Relaxed structures: CrAl8

Films of CrAl8 with (001) faces were cut to different thicknesses. Each has the bulk's composition, and bare surfaces. The in-plane lattice was held at the bulk's, and all atoms relaxed.

CrAl8 (I4/mmm), spin-polarized, relaxed in r2SCAN:
{"group": "I4/mmm", "cell": {"a": 8.427, "c": 3.95}, "sites": [["Al", "8h", 0.1619, 0.1619, 0.5], ["Al", "8i", 0, 0.3283, 0], ["Cr", "2a", 0, 0, 0]]}

CrAl8 (I4/mmm), spin-polarized, relaxed in r2SCAN+rVV10:
{"group": "I4/mmm", "cell": {"a": 8.415, "c": 3.945}, "sites": [["Al", "8h", 0.1619, 0.1619, 0.5], ["Al", "8i", 0, 0.3283, 0], ["Cr", "2a", 0, 0, 0]]}

The (001) surface of CrAl8 (I4/mmm), 3.9 Å film, spin-polarized, relaxed in r2SCAN:
18
Lattice="8.4273 0 0 0 8.4273 0 0 0 14.9526" pbc="T T F"
Al 1.458 1.458 6.36
Al 6.969 1.458 6.36
Al 1.458 6.969 6.36
Al 6.969 6.969 6.36
Al 4.214 1.427 6.501
Al 1.427 4.214 6.501
Al 7 4.214 6.501
Al 4.214 7 6.501
Cr 4.214 4.214 6.807
Cr 0 0 8.145
Al 2.786 0 8.451
Al 5.641 0 8.451
Al 0 2.786 8.451
Al 0 5.641 8.451
Al 2.756 2.756 8.593
Al 5.672 2.756 8.593
Al 2.756 5.672 8.593
Al 5.672 5.672 8.593

The (001) surface of CrAl8 (I4/mmm), 3.9 Å film, spin-polarized, relaxed in PBEsol:
18
Lattice="8.4395 0 0 0 8.4395 0 0 0 14.9526" pbc="T T F"
Al 1.472 1.472 6.337
Al 6.968 1.472 6.337
Al 1.472 6.968 6.337
Al 6.968 6.968 6.337
Al 4.22 1.476 6.535
Al 1.476 4.22 6.535
Al 6.964 4.22 6.535
Al 4.22 6.964 6.535
Cr 4.22 4.22 7.065
Cr 0 0 7.888
Al 2.744 0 8.417
Al 5.695 0 8.417
Al 0 2.744 8.417
Al 0 5.695 8.417
Al 2.748 2.748 8.616
Al 5.692 2.748 8.616
Al 2.748 5.692 8.616
Al 5.692 5.692 8.616

The (001) surface of CrAl8 (I4/mmm), 3.9 Å film, spin-polarized, relaxed in r2SCAN+rVV10:
18
Lattice="8.4154 0 0 0 8.4154 0 0 0 14.9526" pbc="T T F"
Al 1.455 1.455 6.36
Al 6.96 1.455 6.36
Al 1.455 6.96 6.36
Al 6.96 6.96 6.36
Al 4.208 1.426 6.501
Al 1.426 4.208 6.501
Al 6.989 4.208 6.501
Al 4.208 6.989 6.501
Cr 4.208 4.208 6.806
Cr 0 0 8.147
Al 2.781 0 8.452
Al 5.634 0 8.452
Al 0 2.781 8.452
Al 0 5.634 8.452
Al 2.752 2.752 8.592
Al 5.663 2.752 8.592
Al 2.752 5.663 8.592
Al 5.663 5.663 8.592

The (001) surface of CrAl8 (I4/mmm), 5.9 Å film, spin-polarized, relaxed in r2SCAN:
27
Lattice="8.4273 0 0 0 8.4273 0 0 0 16.9052" pbc="T T F"
Al 1.422 1.422 6.429
Al 4.214 1.392 6.442
Al 7.006 1.422 6.429
Al 1.392 4.214 6.442
Al 7.035 4.214 6.442
Al 1.422 7.006 6.429
Al 4.214 7.035 6.442
Al 7.006 7.006 6.429
Cr 4.214 4.214 6.56
Cr 0 0 8.453
Al 2.769 0 8.453
Al 5.659 0 8.453
Al 0 2.769 8.453
Al 2.824 2.824 8.453
Al 5.603 2.824 8.453
Al 2.824 5.603 8.453
Al 5.603 5.603 8.453
Al 0 5.659 8.453
Cr 4.214 4.214 10.345
Al 1.422 1.422 10.477
Al 4.214 1.392 10.463
Al 7.006 1.422 10.477
Al 1.392 4.214 10.463
Al 7.035 4.214 10.463
Al 1.422 7.006 10.477
Al 4.214 7.035 10.463
Al 7.006 7.006 10.477

The (001) surface of CrAl8 (I4/mmm), 5.9 Å film, spin-polarized, relaxed in PBEsol:
27
Lattice="8.4395 0 0 0 8.4395 0 0 0 16.9052" pbc="T T F"
Al 4.22 1.438 6.42
Al 1.438 4.22 6.42
Al 7.001 4.22 6.42
Al 4.22 7.001 6.42
Al 1.411 1.411 6.457
Al 7.028 1.411 6.457
Al 1.411 7.028 6.457
Al 7.028 7.028 6.457
Cr 4.22 4.22 6.622
Cr 0 0 8.453
Al 2.765 0 8.453
Al 5.675 0 8.453
Al 0 2.765 8.453
Al 2.843 2.843 8.453
Al 5.597 2.843 8.453
Al 2.843 5.597 8.453
Al 5.597 5.597 8.453
Al 0 5.675 8.453
Cr 4.22 4.22 10.284
Al 1.411 1.411 10.449
Al 7.028 1.411 10.449
Al 1.411 7.028 10.449
Al 7.028 7.028 10.449
Al 4.22 1.438 10.486
Al 1.438 4.22 10.486
Al 7.001 4.22 10.486
Al 4.22 7.001 10.486

The (001) surface of CrAl8 (I4/mmm), 5.9 Å film, spin-polarized, relaxed in r2SCAN+rVV10:
27
Lattice="8.4154 0 0 0 8.4154 0 0 0 16.9052" pbc="T T F"
Al 1.419 1.419 6.428
Al 4.208 1.393 6.439
Al 6.996 1.419 6.428
Al 1.393 4.208 6.439
Al 7.023 4.208 6.439
Al 1.419 6.996 6.428
Al 4.208 7.023 6.439
Al 6.996 6.996 6.428
Cr 4.208 4.208 6.561
Cr 0 0 8.453
Al 2.767 0 8.453
Al 5.649 0 8.453
Al 0 2.767 8.453
Al 2.82 2.82 8.453
Al 5.595 2.82 8.453
Al 0 5.649 8.453
Al 2.82 5.595 8.453
Al 5.595 5.595 8.453
Cr 4.208 4.208 10.344
Al 1.419 1.419 10.477
Al 4.208 1.393 10.466
Al 6.996 1.419 10.477
Al 1.393 4.208 10.466
Al 7.023 4.208 10.466
Al 1.419 6.996 10.477
Al 4.208 7.023 10.466
Al 6.996 6.996 10.477

The (001) surface of CrAl8 (I4/mmm), 7.8 Å film, spin-polarized, relaxed in r2SCAN:
36
Lattice="8.4273 0 0 0 8.4273 0 0 0 18.8578" pbc="T T F"
Al 1.424 1.424 6.416
Al 4.214 1.39 6.42
Al 7.003 1.424 6.416
Al 1.39 4.214 6.42
Al 7.037 4.214 6.42
Al 1.424 7.003 6.416
Al 4.214 7.037 6.42
Al 7.003 7.003 6.416
Cr 4.214 4.214 6.537
Cr 0 0 8.425
Al 2.772 0 8.422
Al 5.655 0 8.422
Al 0 2.772 8.422
Al 2.835 2.835 8.432
Al 5.592 2.835 8.432
Al 2.835 5.592 8.432
Al 5.592 5.592 8.432
Al 0 5.655 8.422
Al 1.379 1.379 10.426
Al 4.214 1.441 10.436
Al 7.049 1.379 10.426
Al 1.441 4.214 10.436
Cr 4.214 4.214 10.433
Al 6.986 4.214 10.436
Al 1.379 7.049 10.426
Al 4.214 6.986 10.436
Al 7.049 7.049 10.426
Cr 0 0 12.321
Al 2.823 0 12.438
Al 5.604 0 12.438
Al 0 2.823 12.438
Al 2.79 2.79 12.442
Al 5.638 2.79 12.442
Al 0 5.604 12.438
Al 2.79 5.638 12.442
Al 5.638 5.638 12.442

The (001) surface of CrAl8 (I4/mmm), 7.8 Å film, spin-polarized, relaxed in PBEsol:
36
Lattice="8.4395 0 0 0 8.4395 0 0 0 18.8578" pbc="T T F"
Al 1.429 1.429 6.424
Al 7.011 1.429 6.424
Al 4.22 1.452 6.439
Al 1.452 4.22 6.439
Al 6.988 4.22 6.439
Al 1.429 7.011 6.424
Al 4.22 6.988 6.439
Al 7.011 7.011 6.424
Cr 4.22 4.22 6.668
Cr 0 0 8.352
Al 2.756 0 8.406
Al 5.684 0 8.406
Al 0 2.756 8.406
Al 0 5.684 8.406
Al 2.859 2.859 8.498
Al 5.58 2.859 8.498
Al 2.859 5.58 8.498
Al 5.58 5.58 8.498
Al 1.361 1.361 10.36
Al 7.079 1.361 10.36
Al 1.361 7.079 10.36
Al 7.079 7.079 10.36
Al 4.22 1.464 10.452
Al 1.464 4.22 10.452
Cr 4.22 4.22 10.506
Al 6.975 4.22 10.452
Al 4.22 6.975 10.452
Cr 0 0 12.19
Al 2.768 0 12.419
Al 5.672 0 12.419
Al 0 2.768 12.419
Al 2.791 2.791 12.434
Al 5.649 2.791 12.434
Al 2.791 5.649 12.434
Al 5.649 5.649 12.434
Al 0 5.672 12.419

The (001) surface of CrAl8 (I4/mmm), 7.8 Å film, spin-polarized, relaxed in r2SCAN+rVV10:
36
Lattice="8.4154 0 0 0 8.4154 0 0 0 18.8578" pbc="T T F"
Al 1.422 1.422 6.417
Al 4.208 1.391 6.42
Al 6.993 1.422 6.417
Al 1.391 4.208 6.42
Al 7.024 4.208 6.42
Al 1.422 6.993 6.417
Al 4.208 7.024 6.42
Al 6.993 6.993 6.417
Cr 4.208 4.208 6.542
Cr 0 0 8.423
Al 2.768 0 8.422
Al 5.648 0 8.422
Al 0 2.768 8.422
Al 2.831 2.831 8.435
Al 5.584 2.831 8.435
Al 0 5.648 8.422
Al 2.831 5.584 8.435
Al 5.584 5.584 8.435
Al 1.377 1.377 10.423
Al 4.208 1.44 10.436
Al 7.039 1.377 10.423
Al 1.44 4.208 10.436
Cr 4.208 4.208 10.434
Al 6.975 4.208 10.436
Al 1.377 7.039 10.423
Al 4.208 6.975 10.436
Al 7.039 7.039 10.423
Cr 0 0 12.316
Al 2.816 0 12.438
Al 5.599 0 12.438
Al 0 2.816 12.438
Al 2.786 2.786 12.441
Al 5.63 2.786 12.441
Al 0 5.599 12.438
Al 2.786 5.63 12.441
Al 5.63 5.63 12.441
